Relaxed structures: Zr3Sc

Shear strain was applied to Zr3Sc between [110] and [001]. The strain is the decrease of the right angle between them, in hundredths of a radian. Only the atoms relaxed in the strained cells.

Zr3Sc (Pm-3m), +1.12% shear strain between [110] and [001], relaxed in PBE (ABINIT):
{"group": "C2/m", "cell": {"a": 6.408, "b": 6.408, "c": 4.531, "beta": 90.64}, "sites": [["Sc", "2c", 0, 0, 0.5], ["Zr", "2d", 0, 0.5, 0.5], ["Zr", "4e", 0.25, 0.25, 0]]}

Zr3Sc (Pm-3m), +2.25% shear strain between [110] and [001], relaxed in PBE (ABINIT):
{"group": "C2/m", "cell": {"a": 6.408, "b": 6.408, "c": 4.531, "beta": 91.29}, "sites": [["Sc", "2c", 0, 0, 0.5], ["Zr", "2d", 0, 0.5, 0.5], ["Zr", "4e", 0.25, 0.25, 0]]}

Zr3Sc (Pm-3m), +3.38% shear strain between [110] and [001], relaxed in PBE (ABINIT):
{"group": "C2/m", "cell": {"a": 6.409, "b": 6.408, "c": 4.532, "beta": 91.94}, "sites": [["Sc", "2c", 0, 0, 0.5], ["Zr", "2d", 0, 0.5, 0.5], ["Zr", "4e", 0.25, 0.25, 0]]}
